Relaxed structures: FePtPdNi

Biaxial strain was applied to FePtPdNi in the (010) plane. Positive strain is tensile. Indices refer to the conventional cell of the ordered crystal (Pmmm). On the tetragonal axes of the simpler crystal in which Fe and Ni aren't told apart, (010) is of the type {100}. The atoms and the rest of the lattice relaxed, so that the only stress is the imposed one.

FePtPdNi (Pmmm), -1.2% biaxial strain in the (010) plane, spin-polarized, relaxed in PBE (GPAW):
{"group": "Pmmm", "cell": {"a": 3.632, "b": 3.822, "c": 3.901}, "sites": [["Fe", "1a", 0, 0, 0], ["Ni", "1g", 0, 0.5, 0.5], ["Pd", "1f", 0.5, 0.5, 0], ["Pt", "1d", 0.5, 0, 0.5]]}

FePtPdNi (Pmmm), -2.4% biaxial strain in the (010) plane, spin-polarized, relaxed in PBE (GPAW):
{"group": "Pmmm", "cell": {"a": 3.588, "b": 3.775, "c": 3.951}, "sites": [["Fe", "1a", 0, 0, 0], ["Ni", "1g", 0, 0.5, 0.5], ["Pd", "1f", 0.5, 0.5, 0], ["Pt", "1d", 0.5, 0, 0.5]]}

FePtPdNi (Pmmm), -3.6% biaxial strain in the (010) plane, spin-polarized, relaxed in PBE (GPAW):
{"group": "Pmmm", "cell": {"a": 3.544, "b": 3.729, "c": 4.003}, "sites": [["Fe", "1a", 0, 0, 0], ["Ni", "1g", 0, 0.5, 0.5], ["Pd", "1f", 0.5, 0.5, 0], ["Pt", "1d", 0.5, 0, 0.5]]}

FePtPdNi (Pmmm), -3.6% biaxial strain in the (010) plane, other dimensions held, spin-polarized, relaxed in PBE (GPAW):
{"group": "Pmmm", "cell": {"a": 3.544, "b": 3.729, "c": 3.849}, "sites": [["Fe", "1a", 0, 0, 0], ["Ni", "1g", 0, 0.5, 0.5], ["Pd", "1f", 0.5, 0.5, 0], ["Pt", "1d", 0.5, 0, 0.5]]}
